Computed properties of SnSi4Ge2C3 (Cm)

This crystal was modelled from SnSi4Ge5 (Cm; itself made from SiGe by substitution) by replacing 60% of the Ge by C in an ordered pattern.

PBE: plane-wave DFT (VASP), gave the structure
PET-OMAD-S: machine-learned potential, relaxed for itself

Computing times, on virtual CPUs of a shared server
Method | k-points | One run
PBE (VASP) | 8×8×8 | 3.3 min on 4 CPUs
r2SCAN (VASP) | 8×8×8 | 10 min on 4 CPUs
PET-OMAD-S | n/a | under 1 s on 1 CPU
One run is the wall time to compute the 10-atom cell from scratch, at fixed geometry with those k-points, plus any analysis of its bands, orbitals and charges, which differs between methods.

The density of states is a broadened average over interpolated bands, and can be 20% or more from the value at the Fermi level itself. The formation energy's elemental references include diamond-cubic C.

The crystal is monoclinic (Cm). Its primitive cell in extended XYZ format, in Å:
10
Lattice="0 0 -3.4454 -4.1291 -4.1787 1.7227 -6.5645 4.2367 -1.7227" pbc="T T T"
Si -6.557 3.968 -1.723
Si -5.953 -1.278 0
Si -2.565 -0.852 -1.723
Si -5.106 1.766 -3.445
Ge -4.58 -2.083 -1.723
Ge -3.56 1.325 -1.723
C -6.527 0.514 -3.445
C -1.637 -1.211 0
C -9.725 -0.554 -1.723
Sn -7.868 0.799 -1.723

Formation energy (eV/atom): PBE gives 0.272, PET-OMAD-S gives 0.237
Volume per atom (Å³): PBE gives 15.48, PET-OMAD-S gives 15.09
Bulk modulus (GPa): PET-OMAD-S gives 126
Density of states within 0.4 eV of E_F (states/eV per atom): PBE gives 0.11

It has no band gap in PBE. The tight-binding model GFN1-xTB has no result, as it failed a test of convergence.

At 0 K, PET-OMAD-S finds no imaginary vibration in a supercell of 80 atoms. In PBE it is unstable against its elements.